Relaxed structures: CoNi2

Shear strain was applied to CoNi2 between [1-100] and [0001]. The strain is the decrease of the right angle between them, in hundredths of a radian. Indices refer to the conventional cell of the ordered crystal (P-3m1). On the cubic axes of the simpler crystal in which Co and Ni aren't told apart, [0001] is of the type <111> and [1-100] is of the type <211>. Only the atoms relaxed in the strained cells.

CoNi2 (P-3m1), spin-polarized, relaxed in r2SCAN (VASP):
{"group": "P-3m1", "cell": {"a": 2.454, "c": 6.077}, "sites": [["Co", "1a", 0, 0, 0], ["Ni", "2d", "1/3", "2/3", 0.3324]]}

CoNi2 (P-3m1), +2.25% shear strain between [1-100] and [0001], spin-polarized, relaxed in r2SCAN (VASP):
{"group": "C2/m", "cell": {"a": 4.251, "b": 2.454, "c": 6.078, "beta": 91.29}, "sites": [["Co", "2a", 0, 0, 0], ["Ni", "4i", 0.1659, 0.5, 0.3324]]}

CoNi2 (P-3m1), +2.25% shear strain between [1-100] and [0001], spin-polarized, relaxed in PBEsol (VASP):
{"group": "C2/m", "cell": {"a": 4.237, "b": 2.446, "c": 6.006, "beta": 91.29}, "sites": [["Co", "2a", 0, 0, 0], ["Ni", "4i", 0.1678, 0.5, 0.3311]]}

CoNi2 (P-3m1), +4.5% shear strain between [1-100] and [0001], spin-polarized, relaxed in r2SCAN (VASP):
{"group": "C2/m", "cell": {"a": 4.252, "b": 2.454, "c": 6.079, "beta": 92.58}, "sites": [["Co", "2a", 0, 0, 0], ["Ni", "4i", 0.1651, 0.5, 0.3324]]}

CoNi2 (P-3m1), +4.5% shear strain between [1-100] and [0001], spin-polarized, relaxed in PBEsol (VASP):
{"group": "C2/m", "cell": {"a": 4.238, "b": 2.446, "c": 6.007, "beta": 92.58}, "sites": [["Co", "2a", 0, 0, 0], ["Ni", "4i", 0.1694, 0.5, 0.3311]]}

CoNi2 (P-3m1), +6.75% shear strain between [1-100] and [0001], spin-polarized, relaxed in r2SCAN (VASP):
{"group": "C2/m", "cell": {"a": 4.253, "b": 2.454, "c": 6.081, "beta": 93.87}, "sites": [["Co", "2a", 0, 0, 0], ["Ni", "4i", 0.1639, 0.5, 0.3325]]}

CoNi2 (P-3m1), +6.75% shear strain between [1-100] and [0001], spin-polarized, relaxed in PBEsol (VASP):
{"group": "C2/m", "cell": {"a": 4.239, "b": 2.446, "c": 6.009, "beta": 93.87}, "sites": [["Co", "2a", 0, 0, 0], ["Ni", "4i", 0.1722, 0.5, 0.3309]]}
